Ga8S8Te3Se (Pmm2)

This crystal was modelled from Ga2S2Te (I41md) by replacing 25% of the Te by Se in an ordered pattern.

The geometry is from HSE06 (VASP, 450 eV cutoff) under symmetry constraints. Single-point runs followed with G0W0@r2SCAN (VASP).

Computing times, on virtual CPUs of a shared AMD EPYC server
Method | k-points | One run
HSE06 (VASP) | 2×2×2 | not given
r2SCAN (VASP) | 3×3×2 | not given
r2SCAN+D3(BJ) (GPAW) | 3×3×2 | 8.7 min on 2 CPUs
CAM-B3LYP (VASP) | 2×2×1 | not given
G0W0@r2SCAN (VASP) | 2×2×2 | not given
One run is the wall time to compute the 20-atom cell from scratch, at fixed geometry with those k-points, plus any analysis of its bands, orbitals and charges, which differs between methods. Semilocal runs correct the energies, forces and stresses of HSE06 (VASP) for a coarse k-mesh, and a single run's time leaves them out.

The G0W0@r2SCAN gap is rough, as its basis and k-mesh aren't fully converged. Spin-orbit coupling is left out of the properties listed below, though the crystal holds Te. The formation energy's elemental references include the S8 molecule. The HSE06 k-mesh is coarse, which can put its gap about 0.1 eV off.

The crystal is orthorhombic (Pmm2). Its primitive cell in extended XYZ format, in Å:
20
Lattice="0 7.1409 0 7.035 0 0 0 0 -10.3315" pbc="T T T"
S 0 1.853 -8.039
S 3.517 5.45 -2.91
S 5.215 3.57 -5.475
S 1.702 0 -0.292
S 0 5.288 -8.039
S 3.517 1.691 -2.91
S 1.82 3.57 -5.475
S 5.333 0 -0.292
Ga 0 1.585 -10.318
Ga 3.517 5.165 -5.192
Ga 5.469 3.57 -7.756
Ga 1.916 0 -2.577
Ga 0 5.556 -10.318
Ga 3.517 1.976 -5.192
Ga 1.566 3.57 -7.756
Ga 5.119 0 -2.577
Se 0 0 -3.964
Te 3.517 3.57 -9.398
Te 3.517 0 -6.812
Te 0 3.57 -1.599

At 0 K, the machine-learned potential PET-OMat-S finds no imaginary vibration in a supercell of 80 atoms.

Band gap (eV): HSE06 gives 2.99, G0W0@r2SCAN gives 3.54
Formation energy (eV/atom): HSE06 gives −0.694
Volume per atom (Å³): HSE06 gives 25.95

In HSE06 the gap is indirect. CAM-B3LYP typically makes a semiconductor's gap 2.5 eV too wide. The hybrid CAM-B3LYP in the program VASP disagrees on the band gap, giving 5.81 eV. PBEsol in the program GPAW disagrees on the band gap, giving 1.91 eV.